Monoclinic Ni2Cu13Sb12 from first principles

The starting structure is that of Cu5Sn4 (C2), with the Cu on one of its sites replaced by Ni, and Sn replaced by Sb.

Method
VASP relaxed the atoms and the lattice in PBE, with PBE PAW potentials (Ni_pv, Cu, Sb), a 520 eV cutoff, Gaussian smearing of 0.1 eV and 4×4×3 k-points along the computed cell's own vectors. The spins are collinear and spin–orbit coupling is left out, so no moment has an orbital part. An atom's moment is the part within a sphere round it, so the atoms' moments needn't add up to the cell's.

Computing times, on virtual CPUs of a shared Intel Xeon server
Method | k-points | Work | Runs | Total CPU time
PBE (VASP) | 4×4×3 | 1 cell of 27 atoms, relaxed | 3 | 4.6 h
A total includes any relaxation, mostly from another method's geometry, and further runs for band edges, spin states, other properties or references, whose cells and meshes can differ.

The PBE formation energy is against the pure elements, each relaxed by the same method, and has no fitted corrections. In a test on known compounds, such values lay typically 0.05 eV per atom from measured enthalpies, and over 0.18 in one case of ten. It doesn't show whether the crystal is stable against other compounds.

Structure
The crystal is monoclinic (C2). Its 27-atom cell in extended XYZ format, in Å:
27
Lattice="6.4038 -3.7018 0.059 6.4038 3.7018 0.059 -0.0238 0 10.5317" pbc="T T T"
Ni 6.281 -3.605 3.965
Ni 6.503 -3.605 6.684
Cu 6.404 1.304 0.059
Cu 12.665 -0.079 1.398
Cu 0.119 -0.079 9.252
Cu 10.545 -1.049 2.701
Cu 2.239 -1.049 7.948
Cu 8.616 0.12 4.078
Cu 4.168 0.12 6.572
Cu 8.497 0.143 1.412
Cu 4.287 0.143 9.238
Cu 4.365 0.292 1.391
Cu 8.419 0.292 9.259
Cu 4.182 0.315 4.019
Cu 8.601 0.315 6.631
Sb 6.404 -1.323 0.059
Sb 6.392 -1.295 5.325
Sb 4.376 -2.132 2.766
Sb 8.408 -2.132 7.883
Sb 2.318 -1.039 0.211
Sb 10.466 -1.039 10.439
Sb 2.037 -0.997 5.126
Sb 10.747 -0.997 5.524
Sb 6.484 1.33 2.91
Sb 6.3 1.33 7.74
Sb 8.266 -2.386 2.717
Sb 4.518 -2.386 7.933

Spin moments in μB, in the same order of atoms:
PBE: 0.00 0.00 0.00 0.00 0.00 0.00 0.00 0.00 0.00 0.00 0.00 0.00 0.00 0.00 0.00 0.00 0.00 0.00 0.00 0.00 0.00 0.00 0.00 0.00 0.00 0.00 0.00

Results
Property | Method and value
Net spin moment of the 27-atom cell | PBE gives 0.00 μB
Formation energy | PBE gives 0.020 eV/atom
Volume | PBE gives 18.49 Å³ per atom

In PBE the state given has no atom with a moment of 0.1 μB or more, and no gap or one of under 0.1 eV. Its spins started with sizes of 1.5 μB on Ni. The crystal was first relaxed from a start with parallel spins, and one other pattern of signs was then tried at that geometry. That ended with much the same moments as the first. An order that wasn't tried may lie lower. The relaxation kept the symmetry of the atoms and their starting spins. Any distortions of under 0.02 Å were then averaged out.